Relaxed structures: Si8C3Ge5

Biaxial strain was applied to Si8C3Ge5 in the (001) plane. Positive strain is tensile. Indices refer to the conventional cell of the ordered crystal (Cm). The atoms and the rest of the lattice relaxed, so that the only stress is the imposed one.

Si8C3Ge5 (Cm), -1.2% biaxial strain in the (001) plane, relaxed in PBEsol (VASP):
{"group": "Cm", "cell": {"a": 23.566, "b": 3.473, "c": 6.54, "beta": 95.62}, "sites": [["C", "2a", 0.0362, 0.5, 0.9108], ["C", "2a", 0.0396, 0, 0.3144], ["C", "2a", 0.1466, 0.5, 0.216], ["Ge", "2a", 0.1459, 0, 0.7104], ["Ge", "2a", 0.2733, 0, 0.0982], ["Ge", "2a", 0.2793, 0.5, 0.5714], ["Ge", "2a", 0.4117, 0.5, 0.9675], ["Ge", "2a", 0.422, 0, 0.464], ["Si", "2a", 0.0127, 0, 0.018], ["Si", "2a", 0.0216, 0.5, 0.4551], ["Si", "2a", 0.1153, 0.5, 0.9251], ["Si", "2a", 0.1202, 0, 0.3372], ["Si", "2a", 0.2277, 0.5, 0.2469], ["Si", "2a", 0.245, 0, 0.7532], ["Si", "2a", 0.3731, 0, 0.1396], ["Si", "2a", 0.3798, 0.5, 0.622]]}

Si8C3Ge5 (Cm), +1.2% biaxial strain in the (001) plane, relaxed in PBEsol (VASP):
{"group": "Cm", "cell": {"a": 24.139, "b": 3.557, "c": 6.248, "beta": 95.28}, "sites": [["C", "2a", 0.0369, 0.5, 0.8631], ["C", "2a", 0.0402, 0, 0.3325], ["C", "2a", 0.1445, 0.5, 0.213], ["Ge", "2a", 0.1496, 0, 0.7144], ["Ge", "2a", 0.2738, 0, 0.1102], ["Ge", "2a", 0.2794, 0.5, 0.571], ["Ge", "2a", 0.4121, 0.5, 0.9717], ["Ge", "2a", 0.4221, 0, 0.4709], ["Si", "2a", 0.0127, 0, 0.0086], ["Si", "2a", 0.0209, 0.5, 0.4982], ["Si", "2a", 0.1161, 0.5, 0.9116], ["Si", "2a", 0.1194, 0, 0.3392], ["Si", "2a", 0.2248, 0.5, 0.2403], ["Si", "2a", 0.2463, 0, 0.752], ["Si", "2a", 0.3731, 0, 0.1376], ["Si", "2a", 0.3782, 0.5, 0.6156]]}

Si8C3Ge5 (Cm), +2.4% biaxial strain in the (001) plane, relaxed in PBEsol (VASP):
{"group": "Cm", "cell": {"a": 24.425, "b": 3.599, "c": 6.178, "beta": 95.14}, "sites": [["C", "2a", 0.0374, 0.5, 0.8579], ["C", "2a", 0.0406, 0, 0.3362], ["C", "2a", 0.1444, 0.5, 0.2135], ["Ge", "2a", 0.1501, 0, 0.7169], ["Ge", "2a", 0.2737, 0, 0.1117], ["Ge", "2a", 0.2796, 0.5, 0.5723], ["Ge", "2a", 0.4124, 0.5, 0.9733], ["Ge", "2a", 0.4217, 0, 0.4725], ["Si", "2a", 0.0131, 0, 0.0068], ["Si", "2a", 0.0201, 0.5, 0.5031], ["Si", "2a", 0.1163, 0.5, 0.9093], ["Si", "2a", 0.1193, 0, 0.3397], ["Si", "2a", 0.2244, 0.5, 0.2385], ["Si", "2a", 0.2462, 0, 0.7494], ["Si", "2a", 0.3729, 0, 0.1352], ["Si", "2a", 0.3779, 0.5, 0.6137]]}

Si8C3Ge5 (Cm), +2.4% biaxial strain in the (001) plane, other dimensions held, relaxed in PBEsol (VASP):
{"group": "Cm", "cell": {"a": 24.425, "b": 3.599, "c": 6.43, "beta": 95.5}, "sites": [["C", "2a", 0.0375, 0.5, 0.9], ["C", "2a", 0.0405, 0, 0.3186], ["C", "2a", 0.1466, 0.5, 0.2175], ["Ge", "2a", 0.1476, 0, 0.7185], ["Ge", "2a", 0.273, 0, 0.1039], ["Ge", "2a", 0.2794, 0.5, 0.5744], ["Ge", "2a", 0.4123, 0.5, 0.9684], ["Ge", "2a", 0.421, 0, 0.4612], ["Si", "2a", 0.0132, 0, 0.0171], ["Si", "2a", 0.0206, 0.5, 0.466], ["Si", "2a", 0.1154, 0.5, 0.9222], ["Si", "2a", 0.1195, 0, 0.3423], ["Si", "2a", 0.2268, 0.5, 0.2435], ["Si", "2a", 0.2448, 0, 0.7507], ["Si", "2a", 0.3725, 0, 0.1306], ["Si", "2a", 0.3794, 0.5, 0.6152]]}
